Computed properties of K2Na2PCl (Pmn21)

The starting structure is that of KNaSe (Pnma), with Se replaced by equal parts of P and Cl in one ordered arrangement.

VASP relaxed the cell in PBEsol, with PBE PAW potentials (Na_pv, P, Cl, K_sv), a 450 eV cutoff, Gaussian smearing of 0.02 eV. That geometry also served for the hybrid HSE03 (VASP). A copy was also relaxed with the machine-learned potential PET-OMat-S.

Computing times, on virtual CPUs of a shared server
Method | k-points | One run
PBEsol (VASP) | 5×3×3 | not given
r2SCAN (GPAW) | 5×3×3 | 8.3 min on 4 CPUs
HSE03 (VASP) | 3×2×2 | not given
PET-OMat-S | n/a | 2.2 s on 1 CPU
One run is the wall time to compute the 12-atom cell from scratch, at fixed geometry with those k-points, plus any analysis of its bands, orbitals and charges, which differs between methods.

The formation energy's elemental references include orthorhombic P.

The crystal is orthorhombic (Pmn21). Its primitive cell in fractional coordinates:
a, b, c = 4.842, 8.039, 8.682 Å; α, β, γ = 90°, 90°, 90°
Na 0 0.622 0.574
Na 0.5 0.9194 0.4246
Na 0.5 0.378 0.074
Na 0 0.0806 0.9246
P 0 0.9611 0.6015
P 0.5 0.0389 0.1015
Cl 0.5 0.5107 0.402
Cl 0 0.4893 0.902
K 0 0.2062 0.314
K 0 0.7788 0.1838
K 0.5 0.2212 0.6838
K 0.5 0.7938 0.814

Property | PBEsol | HSE03 | PET-OMat-S
Band gap (eV) | 0.10 | 0.57 | n/a
Formation energy (eV/atom) | −0.780 | n/a | −0.829
Volume per atom (Å³) | 28.16 | n/a | 29.68
Bulk modulus (GPa) | 16 | n/a | 13
Shear modulus (GPa) | 8 | n/a | 7
Debye temperature from elasticity (K) | 221 | n/a | 208

The PBEsol gap is so narrow that the bands may be crossed or inverted.

At 0 K, PBEsol finds no imaginary vibration at the zone centre.